Relaxed structures: NiIrGe

The amount of Co in NiIrGe was varied, by putting it in place of one Ni atom in cells of 24 and 12 atoms. In each cell the atoms and the lattice relaxed.

Co substituting for Ni in NiIrGe (P4/nmm), 12.5% Co, spin-polarized, relaxed in PBEsol (VASP):
{"group": "I-4m2", "cell": {"a": 7.19, "c": 12.124}, "sites": [["Co", "2a", 0, 0, 0], ["Ge", "8i", 0, 0.2509, 0.6292], ["Ge", "8i", 0, 0.2537, 0.128], ["Ir", "8i", 0, 0.2467, 0.8285], ["Ir", "8i", 0, 0.2471, 0.3261], ["Ni", "2b", 0, 0, 0.5], ["Ni", "4f", 0, 0.5, 0.5007], ["Ni", "8g", 0.2498, 0.2498, 0]]}

Co substituting for Ni in NiIrGe (P4/nmm), 25% Co, spin-polarized, relaxed in PBEsol (VASP):
{"group": "I-42m", "cell": {"a": 5.088, "c": 12.107}, "sites": [["Co", "2a", 0, 0, 0], ["Ge", "8i", 0.2418, 0.2418, 0.6286], ["Ir", "8i", 0.2379, 0.2379, 0.8279], ["Ni", "2b", 0, 0, 0.5], ["Ni", "4c", 0, 0.5, 0]]}
